Relaxed structures: UCo2Ge2

In UCo2Ge2, one Co atom in 10 was replaced by Mn, Ni or Cu. All runs used one cell of 25 atoms, in which the atoms and the lattice relaxed.

Mn substituting for Co in UCo2Ge2 (I4/mmm), 1 in 10, spin-polarized, relaxed in PBEsol (doubtful):
{"group": "I-4", "cell": {"a": 8.854, "c": 9.665}, "sites": [["Co", "2c", 0, 0.5, 0.25], ["Co", "8g", 0.0974, 0.2002, 0.252], ["Co", "8g", 0.1009, 0.2, 0.7492], ["Ge", "4e", 0, 0, 0.373], ["Ge", "8g", 0.0999, 0.6994, 0.1278], ["Ge", "8g", 0.1014, 0.7043, 0.8722], ["Mn", "2d", 0, 0.5, 0.75], ["U", "2a", 0, 0, 0], ["U", "8g", 0.0992, 0.6982, 0.5033]]}

Ni substituting for Co in UCo2Ge2 (I4/mmm), 1 in 10, spin-polarized, relaxed in PBEsol:
{"group": "I-4", "cell": {"a": 8.853, "c": 9.673}, "sites": [["Co", "2c", 0, 0.5, 0.25], ["Co", "8g", 0.099, 0.2015, 0.7493], ["Co", "8g", 0.1009, 0.1995, 0.25], ["Ge", "4e", 0, 0, 0.3721], ["Ge", "8g", 0.0999, 0.7006, 0.8743], ["Ge", "8g", 0.1002, 0.701, 0.1289], ["Ni", "2d", 0, 0.5, 0.75], ["U", "2a", 0, 0, 0], ["U", "8g", 0.1001, 0.7008, 0.4978]]}

Cu substituting for Co in UCo2Ge2 (I4/mmm), 1 in 10, spin-polarized, relaxed in PBEsol (doubtful):
{"group": "I-4", "cell": {"a": 8.883, "c": 9.643}, "sites": [["Co", "2c", 0, 0.5, 0.25], ["Co", "8g", 0.1012, 0.2001, 0.2513], ["Co", "8g", 0.1014, 0.1984, 0.7492], ["Cu", "2d", 0, 0.5, 0.75], ["Ge", "4e", 0, 0, 0.372], ["Ge", "8g", 0.0986, 0.7, 0.128], ["Ge", "8g", 0.0999, 0.7026, 0.8736], ["U", "2a", 0, 0, 0], ["U", "8g", 0.1007, 0.7025, 0.4975]]}
